MoVB4 (P6/mmm)

MoVB4 was modelled from TaVB4 (P6/mmm) by replacing Ta by Mo.

How was it computed?
Structure relaxed by r2SCAN in our DFT code. Relaxed separately: PBEsol (our DFT code).

Computing times, on virtual CPUs of a shared AMD EPYC server
Method | k-points | One run
r2SCAN (our DFT code) | 14×14×6 | 24 s on 1 CPU
PBEsol (our DFT code) | 14×14×6 | 14 s on 1 CPU
OFR2 (VASP) | 14×14×6 | not given
r2SCAN+SOC (our DFT code) | 14×14×6 | 41 s on 1 CPU
HSE06 (our DFT code) | 11×11×5 | 36 s on 2 CPUs
HSEsol+SOC (our DFT code) | 11×11×5 | 71 s on 8 CPUs
RPA@r2SCAN (VASP) | n/a | not given
PBEsol+DMFT (w2dynamics) | 24×24×10 | not given
One run is the wall time to compute the 6-atom cell from scratch, at fixed geometry with those k-points, plus any analysis of its bands, orbitals and charges, which differs between methods. The RPA's time for a cell covers about twenty starts of its program, on the primitive cell and several k-meshes, which count as one run. DMFT's k-points and times are for primitive cells, which can have fewer atoms, and one run covers its bands and all the iterations of its loop.

The plasma energy is the unscreened one, from the bands' slopes on the Fermi surface, which was sampled on a fine grid of its own, and not on the k-mesh. It is not the plasmon's energy, which is shifted by transitions between bands. Among metals that have been measured, Drude fits to optical data mostly come within 10% of such values for simple and noble metals. They are up to about 40% lower for transition metals and their compounds, and lower still for strongly correlated ones. The mean over directions is a root mean square. The resistivity is only the part that phonons cause in a perfect, ordered crystal, by the Boltzmann equation with harmonic phonons and no thermal expansion. In tests, half of 74 compounds measured 1.1 to 2 times r2SCAN's value, or 1.2 to 2.1 times PBEsol's, in part from their defects. A quarter measured more, carbides often several times as much, and a few about a third less than was computed. With a mean free path under about 3 nm a real metal's resistivity begins to saturate. That is left out, and may be why PBEsol puts titanium's and vanadium's about 25% high. Vanadium's is 60% high in r2SCAN, which makes its coupling too strong. The mean over directions is the inverse of the mean conductivity, and is near a polycrystal's value.

What does the calculation predict?
Method | Formation energy (eV/atom) | Volume per atom (Å³) | Resistivity from phonons at 300 K (mean over directions), in μΩ cm | Drude plasma energy (mean over directions), in eV
r2SCAN | −0.523 | 8.24 | 26.90 | 6.82
PBEsol | −0.570 | 8.14 | 22.75 | 6.74

It has no band gap in r2SCAN, and the states at the Fermi level are mainly V d and Mo d. It has none in HSE06 or HSEsol+SOC either. Dynamical mean-field theory (PBEsol+DMFT in w2dynamics; U = 3.2 eV and J = 0.53 eV on Mo d; U = 4.9 eV and J = 0.64 eV on V d) describes the paramagnet at 600 K. Such results depend on U and J. The paramagnet is a Fermi liquid. It has a mass enhancement of 1.2 and no large unscreened d moment.

What is known of its stability?
At 0 K, r2SCAN finds no imaginary vibration in a supercell of 300 atoms. The RPA's numerical error is about 5 meV per atom in a crystal with a clear gap and 15 in one without, or at times three times that, so it doesn't resolve smaller differences. In RPA@r2SCAN (VASP), at the r2SCAN geometry, this crystal's formation energy from the elements is −0.493 eV/atom.

Where are the atoms?
data_MoVB4
_symmetry_space_group_name_H-M 'P6/mmm'
_symmetry_Int_Tables_number 191
_cell_length_a 3.022
_cell_length_b 3.022
_cell_length_c 6.248
_cell_angle_alpha 90
_cell_angle_beta 90
_cell_angle_gamma 120
loop_
_atom_site_label
_atom_site_fract_x
_atom_site_fract_y
_atom_site_fract_z
B1 0.3333 0.6667 0.2624
V1 0 0 0.5
Mo1 0 0 0